Relaxed structures: Hf3Si3N8

In Hf3Si3N8, one Si atom in 6 (site 2 of 2) was replaced by Ga, Ge or In. All runs used one cell of 28 atoms, in which the atoms and the lattice relaxed.

Ga substituting for Si (site 2 of 2) in Hf3Si3N8 (C2), 1 in 6, spin-polarized, relaxed in r2SCAN (VASP):
28
Lattice="-3.5896 2.8487 4.7263 3.8268 -3.037 4.859 4.5485 5.7313 0" pbc="T T T"
Si 0.38 0.479 0
N 5.127 4.856 1.176
Hf 1.519 3.38 1.464
Hf 4.002 1.114 2.43
Hf 2.543 6.891 2.363
Hf 0.756 -0.594 3.29
N 1.112 3.339 3.534
N 2.476 0.5 3.611
N 1.055 6.273 3.567
N -0.526 0.843 3.824
N 4.49 3.245 3.772
N -1.683 3.303 3.844
N 5.517 0.729 3.851
Si 5.898 2.36 4.309
Si -0.18 2.474 4.317
Ga 2.78 3.26 4.793
Si 2.688 0.199 5.268
Si 1.196 6.092 5.276
N 3.837 -1.078 5.741
N -0.305 5.35 5.734
N 1.177 -0.509 5.761
N 2.378 4.921 5.814
N 0.162 2.336 5.974
N 6.107 2.264 6.018
N 3.236 1.653 6.051
Hf -0.513 0.413 6.295
Hf 3.184 2.058 8.121
N 3.802 5.908 8.409

Ga substituting for Si (site 2 of 2) in Hf3Si3N8 (C2), 1 in 6, spin-polarized, relaxed in PBEsol (VASP):
28
Lattice="-3.5732 2.8358 4.711 3.811 -3.0245 4.8453 4.5497 5.7328 0" pbc="T T T"
Si 0.378 0.476 0
N 5.151 4.857 1.181
Hf 1.522 3.386 1.454
Hf 4.005 1.134 2.423
Hf 2.554 6.888 2.355
Hf 5.304 5.133 3.291
N 1.121 3.346 3.527
N 1.059 6.281 3.545
N 2.464 0.522 3.587
N 4.472 3.244 3.746
N -0.536 0.826 3.838
N -1.673 3.294 3.814
N 5.492 0.731 3.86
Si 5.89 2.371 4.304
Si -0.172 2.471 4.305
Ga 2.776 3.254 4.778
Si 2.683 0.205 5.251
Si 1.209 6.086 5.252
N 3.826 -1.07 5.743
N 1.164 -0.523 5.718
N -0.297 5.326 5.696
N 2.381 4.903 5.81
N 3.242 1.663 6.03
N 0.187 2.33 5.969
N 6.114 2.269 6.011
Hf 4.032 6.142 6.265
Hf 3.19 2.063 8.102
N 3.798 5.931 8.375

Ge substituting for Si (site 2 of 2) in Hf3Si3N8 (C2), 1 in 6, relaxed in r2SCAN (VASP):
28
Lattice="-3.5822 2.8429 4.762 3.7433 -2.9708 4.8021 4.5711 5.7599 0" pbc="T T T"
Si 0.387 0.487 0
N 5.235 4.84 1.155
Hf 1.578 3.413 1.457
Hf 3.938 1.118 2.401
Hf 2.536 6.873 2.381
Hf 0.741 -0.577 3.278
N 2.425 0.553 3.586
N 1.177 3.305 3.576
N 1.053 6.306 3.573
N 5.438 0.828 3.839
N -0.541 0.856 3.834
N 4.369 3.319 3.792
N -1.67 3.342 3.856
Si -0.185 2.482 4.319
Si 5.838 2.453 4.314
Ge 2.743 3.291 4.782
Si 2.621 0.255 5.245
Si 1.224 6.115 5.25
N 3.795 -0.995 5.709
N 1.117 -0.46 5.73
N -0.268 5.356 5.725
N 2.401 4.881 5.772
N 3.112 1.769 5.989
N 6.063 2.329 5.991
N 0.149 2.36 5.979
Hf -0.569 0.462 6.287
Hf 3.126 2.184 8.107
N 3.686 6.069 8.409

Ge substituting for Si (site 2 of 2) in Hf3Si3N8 (C2), 1 in 6, relaxed in PBEsol (VASP):
28
Lattice="-3.5662 2.8302 4.7494 3.7293 -2.9596 4.7926 4.5688 5.7569 0" pbc="T T T"
Si 0.38 0.479 0
N 5.253 4.833 1.158
Hf 1.577 3.41 1.451
Hf 3.935 1.129 2.396
Hf 2.549 6.874 2.375
Hf 0.741 -0.58 3.278
N 2.41 0.58 3.568
N 1.175 3.32 3.565
N 1.052 6.318 3.552
N -0.549 0.841 3.845
N -1.664 3.33 3.829
N 4.354 3.317 3.771
N 5.413 0.825 3.851
Si -0.179 2.479 4.311
Si 5.824 2.46 4.308
Ge 2.737 3.282 4.771
Si 2.618 0.26 5.231
Si 1.236 6.101 5.234
N 3.784 -0.994 5.713
N 1.107 -0.473 5.697
N -0.263 5.329 5.691
N 2.405 4.864 5.771
N 3.129 1.769 5.977
N 0.181 2.35 5.974
N 6.077 2.33 5.99
Hf -0.571 0.461 6.264
Hf 3.125 2.181 8.091
N 3.677 6.084 8.384

In substituting for Si (site 2 of 2) in Hf3Si3N8 (C2), 1 in 6, spin-polarized, relaxed in r2SCAN (VASP):
28
Lattice="-3.6454 2.8931 4.7146 3.9303 -3.1192 4.9026 4.5403 5.721 0" pbc="T T T"
Si 0.376 0.474 0
N 3.28 2.499 1.063
N 5.08 4.895 1.212
Hf 1.469 3.396 1.429
Hf 2.487 6.877 2.357
Hf 4.071 1.094 2.451
Hf 0.788 -0.572 3.3
N 0.983 3.363 3.462
N 1.031 6.274 3.61
N 2.531 0.501 3.663
N 4.659 3.194 3.718
N -0.547 0.83 3.825
N -1.734 3.311 3.869
Si 6.029 2.276 4.289
Si -0.242 2.474 4.306
In 2.75 3.173 4.809
Si 2.749 0.1 5.311
Si 1.132 6.162 5.329
N 3.904 -1.163 5.749
N 1.218 -0.57 5.793
N 2.338 5.036 5.899
N 6.161 2.203 6.008
N 0.198 2.353 5.954
N 3.336 1.495 6.155
Hf -0.452 0.412 6.317
Hf 3.259 1.976 8.189
N 3.899 5.833 8.405
N 1.974 3.536 8.554

In substituting for Si (site 2 of 2) in Hf3Si3N8 (C2), 1 in 6, spin-polarized, relaxed in PBEsol (VASP):
28
Lattice="-3.6316 2.8821 4.6952 3.9212 -3.112 4.8897 4.5409 5.7217 0" pbc="T T T"
Si 0.374 0.471 0
N 3.273 2.485 1.044
N 5.094 4.896 1.217
Hf 1.474 3.4 1.418
Hf 2.499 6.877 2.348
Hf 4.071 1.103 2.445
Hf 0.79 -0.576 3.301
N 0.992 3.375 3.451
N 2.521 0.519 3.642
N 1.036 6.278 3.586
N 4.645 3.193 3.693
N -0.553 0.817 3.831
N -1.725 3.302 3.834
Si 6.022 2.281 4.278
Si -0.232 2.472 4.293
In 2.749 3.166 4.792
Si 2.75 0.105 5.292
Si 1.143 6.152 5.306
N 3.897 -1.16 5.75
N 1.211 -0.583 5.754
N 0.222 2.343 5.943
N 2.345 5.019 5.892
N 6.169 2.205 5.999
N 3.351 1.503 6.133
Hf -0.451 0.408 6.284
Hf 3.266 1.978 8.167
N 3.901 5.843 8.367
N 1.966 3.522 8.541
